Relaxed structures: Mn4GeS8

One point defect at a time was put into Mn4GeS8: S vacancy (3-fold site); N interstitial. The perfect cell has 26 atoms. Its lattice was held, and the atoms relaxed.

A neutral S vacancy (3-fold site) in Mn4GeS8 (R-3m), 26-atom cell, spin-polarized, relaxed in r2SCAN:
{"group": "R3m", "cell": {"a": 6.942, "c": 35.787}, "sites": [["Ge", "3a", 0, 0, 0.25], ["Ge", "3a", 0, 0, 0.7516], ["Mn", "3a", 0, 0, 0.0009], ["Mn", "3a", 0, 0, 0.501], ["Mn", "9b", 0.1668, 0.3337, 0.3339], ["Mn", "9b", 0.1817, 0.3634, 0.8302], ["S", "3a", 0, 0, 0.1203], ["S", "3a", 0, 0, 0.3696], ["S", "3a", 0, 0, 0.6316], ["S", "9b", 0.0113, 0.5057, 0.3716], ["S", "9b", 0.0145, 0.5072, 0.8714], ["S", "9b", 0.1717, 0.3434, 0.9629], ["S", "9b", 0.1761, 0.3523, 0.4652]]}

A neutral S vacancy (3-fold site) in Mn4GeS8 (R-3m), 26-atom cell, spin-polarized, relaxed in PBEsol:
{"group": "R3m", "cell": {"a": 6.603, "c": 36.025}, "sites": [["Ge", "3a", 0, 0, 0.2516], ["Ge", "3a", 0, 0, 0.7518], ["Mn", "3a", 0, 0, 0.0014], ["Mn", "3a", 0, 0, 0.5], ["Mn", "9b", 0.0002, 0.5001, 0.0016], ["Mn", "9b", 0.1994, 0.3988, 0.8277], ["S", "3a", 0, 0, 0.1195], ["S", "3a", 0, 0, 0.3711], ["S", "3a", 0, 0, 0.6321], ["S", "9b", 0.007, 0.5035, 0.3717], ["S", "9b", 0.0197, 0.5098, 0.8682], ["S", "9b", 0.1709, 0.3418, 0.9645], ["S", "9b", 0.1767, 0.3535, 0.4674]]}

A neutral N interstitial in Mn4GeS8 (R-3m), 26-atom cell, spin-polarized, relaxed in r2SCAN:
27
Lattice="-6.9422 0 0 -3.4711 6.0121 0 3.4711 2.004 -11.9292" pbc="T T T"
S -3.481 4.094 -11.056
S 0.056 4.145 -10.81
S -5.119 7.052 -10.78
S -1.75 7.119 -10.775
Ge -3.966 3.964 -8.768
N -2.342 4.865 -8.536
S -0.056 2.129 -7.245
S -3.561 2.209 -7.129
S -5.242 5.178 -7.095
S -1.902 5.104 -7.05
Mn -1.706 1.205 -5.852
Mn -5.355 1.256 -5.864
Mn -6.96 4.043 -5.863
Mn -3.587 4.181 -5.675
S -7.035 6.217 -4.665
S -1.844 3.163 -4.467
S -3.488 6.197 -4.508
S -5.253 3.157 -4.346
Ge -3.53 2.005 -3.033
S -3.411 4.093 -1.575
S -1.802 1.13 -1.511
S -5.145 1.123 -1.441
S -6.917 4.158 -1.445
Mn -1.757 3.146 -0.233
Mn -5.138 3.182 -0.175
Mn -3.445 0.102 -0.124
Mn -3.454 5.988 -0.147

A neutral N interstitial in Mn4GeS8 (R-3m), 26-atom cell, spin-polarized, relaxed in PBEsol (doubtful):
27
Lattice="-6.603 0 0 -3.3015 5.7184 0 3.3015 1.9061 -12.0082" pbc="T T T"
S -3.201 3.973 -11.272
S 0.111 4.006 -10.766
S -4.885 6.797 -10.772
S -1.517 6.821 -10.765
Ge -3.696 3.809 -8.95
N -2.13 4.686 -8.484
S -0.064 2.07 -7.435
S -3.475 2.01 -7.174
S -5.16 4.876 -7.155
S -1.925 4.806 -6.915
Mn -1.559 1.215 -5.992
Mn 1.334 1.298 -5.907
Mn -0.004 3.646 -5.919
Mn -3.734 3.805 -5.788
S -6.717 5.855 -4.95
S -1.831 3.034 -4.649
S -3.454 5.827 -4.64
S -5.212 2.911 -4.365
Ge -3.203 1.57 -3.053
S -3.204 3.979 -1.653
S -1.587 1.122 -1.367
S -4.843 1.142 -1.318
S -6.497 4.002 -1.33
Mn -1.792 3.155 -0.169
Mn -4.586 3.182 -0.149
Mn -3.202 5.566 -0.135
Mn -3.206 0.141 -0.023
